Relaxed structures: Zr2MoAu

In Zr2MoAu, every Au atom was replaced by Cu, Pd or Ag. Each began in the structure of Zr2MoAu, and the atoms and the lattice relaxed within its symmetry.

Zr2MoAu (P4/mmm), relaxed in LDA (GPAW):
{"group": "P4/mmm", "cell": {"a": 3.355, "c": 6.449}, "sites": [["Au", "1d", 0.5, 0.5, 0.5], ["Mo", "1c", 0.5, 0.5, 0], ["Zr", "2g", 0, 0, 0.2361]]}

Zr2MoAu (P4/mmm), relaxed in HISS (our DFT code):
{"group": "P4/mmm", "cell": {"a": 3.408, "c": 6.592}, "sites": [["Au", "1d", 0.5, 0.5, 0.5], ["Mo", "1c", 0.5, 0.5, 0], ["Zr", "2g", 0, 0, 0.2325]]}

Zr2MoCu (P4/mmm), relaxed in LDA (GPAW):
{"group": "P4/mmm", "cell": {"a": 3.312, "c": 6.164}, "sites": [["Cu", "1d", 0.5, 0.5, 0.5], ["Mo", "1c", 0.5, 0.5, 0], ["Zr", "2g", 0, 0, 0.2478]]}

Zr2MoCu (P4/mmm), relaxed in MS-PBEl (VASP):
{"group": "P4/mmm", "cell": {"a": 3.37, "c": 6.326}, "sites": [["Cu", "1d", 0.5, 0.5, 0.5], ["Mo", "1c", 0.5, 0.5, 0], ["Zr", "2g", 0, 0, 0.2457]]}

Zr2MoCu (P4/mmm), relaxed in r2SCAN+SOC (our DFT code):
{"group": "P4/mmm", "cell": {"a": 3.368, "c": 6.342}, "sites": [["Cu", "1d", 0.5, 0.5, 0.5], ["Mo", "1c", 0.5, 0.5, 0], ["Zr", "2g", 0, 0, 0.246]]}

Zr2MoCu (P4/mmm), relaxed in HSE06 (our DFT code):
{"group": "P4/mmm", "cell": {"a": 3.371, "c": 6.368}, "sites": [["Cu", "1d", 0.5, 0.5, 0.5], ["Mo", "1c", 0.5, 0.5, 0], ["Zr", "2g", 0, 0, 0.2415]]}

Zr2MoPd (P4/mmm), relaxed in LDA (GPAW):
{"group": "P4/mmm", "cell": {"a": 3.296, "c": 6.437}, "sites": [["Mo", "1c", 0.5, 0.5, 0], ["Pd", "1d", 0.5, 0.5, 0.5], ["Zr", "2g", 0, 0, 0.2421]]}

Zr2MoPd (P4/mmm), relaxed in MS-PBEl (VASP):
{"group": "P4/mmm", "cell": {"a": 3.355, "c": 6.567}, "sites": [["Mo", "1c", 0.5, 0.5, 0], ["Pd", "1d", 0.5, 0.5, 0.5], ["Zr", "2g", 0, 0, 0.2418]]}

Zr2MoPd (P4/mmm), relaxed in r2SCAN+SOC (our DFT code):
{"group": "P4/mmm", "cell": {"a": 3.356, "c": 6.581}, "sites": [["Mo", "1c", 0.5, 0.5, 0], ["Pd", "1d", 0.5, 0.5, 0.5], ["Zr", "2g", 0, 0, 0.241]]}

Zr2MoAg (P4/mmm), relaxed in LDA (GPAW):
{"group": "P4/mmm", "cell": {"a": 3.341, "c": 6.526}, "sites": [["Ag", "1d", 0.5, 0.5, 0.5], ["Mo", "1c", 0.5, 0.5, 0], ["Zr", "2g", 0, 0, 0.2325]]}

Zr2MoAg (P4/mmm), relaxed in MS-PBEl (VASP):
{"group": "P4/mmm", "cell": {"a": 3.401, "c": 6.699}, "sites": [["Ag", "1d", 0.5, 0.5, 0.5], ["Mo", "1c", 0.5, 0.5, 0], ["Zr", "2g", 0, 0, 0.2311]]}

Zr2MoAg (P4/mmm), relaxed in r2SCAN+SOC (our DFT code):
{"group": "P4/mmm", "cell": {"a": 3.397, "c": 6.739}, "sites": [["Ag", "1d", 0.5, 0.5, 0.5], ["Mo", "1c", 0.5, 0.5, 0], ["Zr", "2g", 0, 0, 0.2296]]}

Zr2MoAg (P4/mmm), relaxed in HISS (our DFT code):
{"group": "P4/mmm", "cell": {"a": 3.387, "c": 6.845}, "sites": [["Ag", "1d", 0.5, 0.5, 0.5], ["Mo", "1c", 0.5, 0.5, 0], ["Zr", "2g", 0, 0, 0.2237]]}

Zr2MoAg (P4/mmm), relaxed in HSE06 (our DFT code):
{"group": "P4/mmm", "cell": {"a": 3.382, "c": 6.838}, "sites": [["Ag", "1d", 0.5, 0.5, 0.5], ["Mo", "1c", 0.5, 0.5, 0], ["Zr", "2g", 0, 0, 0.2243]]}

Zr2MoCu (P4/mmm), held on the lattice of Zr2MoAu, relaxed in r2SCAN (our DFT code):
{"group": "P4/mmm", "cell": {"a": 3.415, "c": 6.583}, "sites": [["Cu", "1d", 0.5, 0.5, 0.5], ["Mo", "1c", 0.5, 0.5, 0], ["Zr", "2g", 0, 0, 0.2418]]}

Zr2MoCu (P4/mmm), held on the lattice of Zr2MoAu, relaxed in PBEsol (our DFT code):
{"group": "P4/mmm", "cell": {"a": 3.383, "c": 6.511}, "sites": [["Cu", "1d", 0.5, 0.5, 0.5], ["Mo", "1c", 0.5, 0.5, 0], ["Zr", "2g", 0, 0, 0.2423]]}

Zr2MoCu (P4/mmm), held on the lattice of Zr2MoAu, relaxed in LDA (GPAW):
{"group": "P4/mmm", "cell": {"a": 3.355, "c": 6.45}, "sites": [["Cu", "1d", 0.5, 0.5, 0.5], ["Mo", "1c", 0.5, 0.5, 0], ["Zr", "2g", 0, 0, 0.2432]]}

Zr2MoCu (P4/mmm), held on the lattice of Zr2MoAu, relaxed in MS-PBEl (VASP):
{"group": "P4/mmm", "cell": {"a": 3.413, "c": 6.547}, "sites": [["Cu", "1d", 0.5, 0.5, 0.5], ["Mo", "1c", 0.5, 0.5, 0], ["Zr", "2g", 0, 0, 0.242]]}

Zr2MoCu (P4/mmm), held on the lattice of Zr2MoAu, relaxed in r2SCAN+SOC (our DFT code):
{"group": "P4/mmm", "cell": {"a": 3.417, "c": 6.555}, "sites": [["Cu", "1d", 0.5, 0.5, 0.5], ["Mo", "1c", 0.5, 0.5, 0], ["Zr", "2g", 0, 0, 0.2422]]}

Zr2MoCu (P4/mmm), held on the lattice of Zr2MoAu, relaxed in HSE06 (our DFT code):
{"group": "P4/mmm", "cell": {"a": 3.404, "c": 6.609}, "sites": [["Cu", "1d", 0.5, 0.5, 0.5], ["Mo", "1c", 0.5, 0.5, 0], ["Zr", "2g", 0, 0, 0.2368]]}
